Relaxed structures: Si3C2Ge

In Si3C2Ge, every Si atom was replaced by Sn or Pb. Each began in the structure of Si3C2Ge, and the atoms and the lattice relaxed within its symmetry.

Sn3C2Ge (Imm2), relaxed in PBEsol (VASP):
{"group": "Imm2", "cell": {"a": 3.759, "b": 11.436, "c": 5.418}, "sites": [["C", "4d", 0, 0.3278, 0.0007], ["Ge", "2a", 0, 0, 0.0064], ["Sn", "2b", 0, 0.5, 0.187], ["Sn", "4d", 0, 0.1871, 0.2776]]}

Pb3C2Ge (Imm2), relaxed in PBEsol (VASP):
{"group": "Imm2", "cell": {"a": 3.861, "b": 11.99, "c": 5.77}, "sites": [["C", "4d", 0, 0.3284, 0.0024], ["Ge", "2a", 0, 0, 0.0098], ["Pb", "2b", 0, 0.5, 0.1842], ["Pb", "4d", 0, 0.1872, 0.2756]]}
